Relaxed structures: GeC7

In GeC7, one Ge atom in 8 was replaced by Si, P or Ca. All runs used one cell of 64 atoms, in which the atoms and the lattice relaxed.

Si substituting for Ge in GeC7 (P-43m), 1 in 8, relaxed in LDA (VASP):
{"group": "P-43m", "cell": {"a": 7.627}, "sites": [["C", "4e", 0.1327, 0.1327, 0.8673], ["C", "4e", 0.3641, 0.3641, 0.3641], ["C", "12i", 0.001, 0.2493, 0.2493], ["C", "12i", 0.1357, 0.3635, 0.6365], ["C", "12i", 0.136, 0.136, 0.364], ["C", "12i", 0.2499, 0.2499, 0.5003], ["Ge", "1b", 0.5, 0.5, 0.5], ["Ge", "3c", 0, 0.5, 0.5], ["Ge", "3d", 0, 0, 0.5], ["Si", "1a", 0, 0, 0]]}

P substituting for Ge in GeC7 (P-43m), 1 in 8, relaxed in LDA (VASP):
{"group": "P-43m", "cell": {"a": 7.621}, "sites": [["C", "4e", 0.1302, 0.1302, 0.8698], ["C", "4e", 0.364, 0.364, 0.364], ["C", "12i", 0.0031, 0.2492, 0.2492], ["C", "12i", 0.1356, 0.3627, 0.6373], ["C", "12i", 0.1363, 0.1363, 0.3641], ["C", "12i", 0.2498, 0.2498, 0.5005], ["Ge", "1b", 0.5, 0.5, 0.5], ["Ge", "3c", 0, 0.5, 0.5], ["Ge", "3d", 0, 0, 0.5], ["P", "1a", 0, 0, 0]]}

Ca substituting for Ge in GeC7 (P-43m), 1 in 8, spin-polarized, relaxed in LDA (VASP):
{"group": "P-43m", "cell": {"a": 7.668}, "sites": [["C", "4e", 0.1519, 0.1519, 0.8481], ["C", "4e", 0.3641, 0.3641, 0.3641], ["C", "12i", 0.0014, 0.25, 0.75], ["C", "12i", 0.1355, 0.1355, 0.3637], ["C", "12i", 0.1365, 0.3656, 0.6344], ["C", "12i", 0.2502, 0.2502, 0.4993], ["Ca", "1a", 0, 0, 0], ["Ge", "1b", 0.5, 0.5, 0.5], ["Ge", "3c", 0, 0.5, 0.5], ["Ge", "3d", 0, 0, 0.5]]}
